Relaxed structures: Ca2Pt4AgGa3

One point defect at a time was put into Ca2Pt4AgGa3: Pt vacancy (site 3 of 3); Ca interstitial. The perfect cell has 40 atoms. Its lattice was held, and the atoms relaxed.

Ca2Pt4AgGa3 (P-4m2), relaxed in r2SCAN:
{"group": "P-4m2", "cell": {"a": 4.104, "c": 11.218}, "sites": [["Ag", "1c", 0.5, 0.5, 0.5], ["Ca", "2g", 0, 0.5, 0.2527], ["Ga", "1d", 0, 0, 0.5], ["Ga", "2g", 0, 0.5, 0.8703], ["Pt", "1a", 0, 0, 0], ["Pt", "1b", 0.5, 0.5, 0], ["Pt", "2g", 0, 0.5, 0.6533]]}

Ca2Pt4AgGa3 (P-4m2), relaxed in PBEsol:
{"group": "P-4m2", "cell": {"a": 4.065, "c": 11.227}, "sites": [["Ag", "1c", 0.5, 0.5, 0.5], ["Ca", "2g", 0, 0.5, 0.2531], ["Ga", "1d", 0, 0, 0.5], ["Ga", "2g", 0, 0.5, 0.8691], ["Pt", "1a", 0, 0, 0], ["Pt", "1b", 0.5, 0.5, 0], ["Pt", "2g", 0, 0.5, 0.653]]}

A neutral Pt vacancy (site 3 of 3) in Ca2Pt4AgGa3 (P-4m2), 40-atom cell, relaxed in r2SCAN:
39
Lattice="0 8.2072 0 -8.2072 0 0 4.1036 4.1036 11.2177" pbc="T T T"
Ga -6.148 4.115 1.467
Ga -2.059 4.115 1.467
Ga -6.148 8.196 1.467
Ga -2.059 8.196 1.467
Ca -4.104 2.052 2.802
Ca 0 2.052 2.77
Ca 0 6.155 2.803
Ca -4.104 6.155 2.869
Pt -6.146 3.986 3.935
Pt -2.061 3.986 3.935
Pt -6.146 8.325 3.935
Pt -2.061 8.325 3.935
Ga 0 4.244 5.511
Ag -6.105 6.155 5.549
Ag -2.102 6.155 5.549
Ga 0 8.066 5.511
Ga -4.104 4.037 5.587
Ga -4.104 8.274 5.587
Ag -1.537 10.259 5.913
Ag 1.537 10.259 5.913
Pt -4.104 10.259 7.173
Pt -4.104 6.155 7.334
Pt 0 6.155 7.287
Ca -2.063 4.135 8.375
Ca 2.063 4.135 8.375
Ca -2.063 8.176 8.375
Ca 2.063 8.176 8.375
Ga 0 6.155 9.733
Ga -4.104 10.259 9.671
Ga -4.104 6.155 9.779
Ga 0 10.259 9.775
Pt 0 4.113 11.213
Pt -2.049 6.155 11.216
Pt 2.049 6.155 11.216
Pt -4.104 8.224 11.207
Pt 0 8.198 11.213
Pt -2.072 10.259 11.202
Pt 2.072 10.259 11.202
Pt -4.104 12.294 11.207

A neutral Pt vacancy (site 3 of 3) in Ca2Pt4AgGa3 (P-4m2), 40-atom cell, relaxed in PBEsol:
39
Lattice="0 8.1292 0 -8.1292 0 0 4.0646 4.0646 11.2271" pbc="T T T"
Pt -6.096 2.032 0
Pt -2.033 2.032 0
Ga -6.088 4.082 1.485
Ga -2.041 4.082 1.485
Ga -6.088 8.112 1.485
Ga -2.041 8.112 1.485
Ca -4.065 2.032 2.765
Ca 0 2.032 2.761
Ca 0 6.097 2.827
Ca -4.065 6.097 2.897
Pt -6.084 3.917 3.947
Pt -2.045 3.917 3.947
Pt -6.084 8.277 3.947
Pt -2.045 8.277 3.947
Ga 0 4.197 5.523
Ag -6.055 6.097 5.535
Ag -2.074 6.097 5.535
Ga 0 7.996 5.523
Ga -4.065 3.999 5.595
Ga -4.065 8.194 5.595
Ag -1.521 10.161 5.945
Ag 1.521 10.161 5.945
Pt -4.065 10.161 7.187
Pt -4.065 6.097 7.322
Pt 0 6.097 7.291
Ca -2.044 4.097 8.377
Ca 2.044 4.097 8.377
Ca -2.044 8.097 8.377
Ca 2.044 8.097 8.377
Ga 0 6.097 9.733
Ga -4.065 10.161 9.673
Ga 0 10.161 9.736
Ga -4.065 6.097 9.765
Pt 0 4.066 11.214
Pt -4.065 8.144 11.219
Pt 0 8.128 11.214
Pt -2.045 10.161 11.207
Pt 2.045 10.161 11.207
Pt -4.065 12.179 11.219

A neutral Ca interstitial in Ca2Pt4AgGa3 (P-4m2), 40-atom cell, relaxed in r2SCAN:
41
Lattice="0 8.2072 0 -8.2072 0 0 4.1036 4.1036 11.2177" pbc="T T T"
Ga -2.206 8.258 1.223
Ga -6.224 4.154 1.375
Ga -2.131 4.154 1.395
Ga -6.121 8.258 1.403
Ca -0.162 1.944 2.395
Ca -0.161 6.364 2.396
Ca -4.155 2.245 2.773
Ca -4.154 6.063 2.771
Pt 0.949 4.152 3.542
Pt -2.403 8.258 3.579
Pt -1.933 4.155 3.821
Pt -5.909 8.257 3.841
Ag -6.034 2.554 5.243
Ag -6.032 5.752 5.24
Ca -0.269 8.26 5.201
Ga -3.735 8.256 5.566
Ag -2.088 2.225 5.728
Ag -2.085 6.082 5.73
Ga -3.971 4.153 5.803
Ga -0.138 4.154 5.845
Ga 2.156 8.254 6.381
Pt 0.311 6.336 7.222
Pt 0.305 10.184 7.224
Pt -4.33 6.412 7.279
Pt -4.331 10.099 7.279
Ca -2.09 4.153 8.362
Ca 2.053 4.153 8.367
Ca -2.067 8.257 8.384
Ca 1.999 8.259 9.053
Ga -0.085 6.216 9.64
Ga -0.085 10.299 9.642
Ga -4.12 6.191 9.686
Ga -4.12 10.324 9.686
Pt -0.097 4.154 11.014
Pt -4.13 4.154 11.131
Pt -2.101 6.199 11.118
Pt 1.985 6.212 11.126
Pt -2.102 10.316 11.118
Pt 1.986 10.303 11.128
Pt -0.094 8.257 11.185
Pt 4.055 8.257 11.156

A neutral Ca interstitial in Ca2Pt4AgGa3 (P-4m2), 40-atom cell, relaxed in PBEsol:
41
Lattice="0 8.1292 0 -8.1292 0 0 4.0646 4.0646 11.2271" pbc="T T T"
Ga -2.2 8.178 1.235
Ga -6.157 4.115 1.413
Ga -2.099 4.114 1.421
Ga -6.042 8.178 1.421
Ca -0.157 1.906 2.374
Ca -0.157 6.322 2.38
Ca -4.107 2.23 2.776
Ca -4.105 5.997 2.778
Pt 0.865 4.112 3.549
Pt -2.394 8.178 3.588
Pt -1.923 4.109 3.853
Pt -5.818 8.178 3.858
Ag -5.981 2.538 5.216
Ag -5.984 5.688 5.216
Ca -0.257 8.186 5.155
Ga -3.703 8.181 5.584
Ag -2.064 2.199 5.769
Ga -3.932 4.115 5.797
Ag -2.062 6.034 5.753
Ga -0.125 4.114 5.891
Ga 2.108 8.173 6.403
Pt 0.332 6.317 7.214
Pt 0.338 10.043 7.217
Pt -4.321 6.343 7.276
Pt -4.329 10.012 7.279
Ca -2.081 4.116 8.368
Ca 2.025 4.116 8.382
Ca -2.046 8.179 8.361
Ca 1.996 8.179 9.071
Ga -0.087 6.167 9.626
Ga -0.087 10.19 9.627
Ga -4.074 6.134 9.681
Ga -4.074 10.223 9.682
Pt -0.095 4.114 11.003
Pt -4.088 4.114 11.144
Pt -2.076 6.143 11.134
Pt 1.967 6.155 11.136
Pt -2.076 10.215 11.134
Pt 1.967 10.202 11.137
Pt -0.088 8.178 11.199
Pt 4.027 8.179 11.178
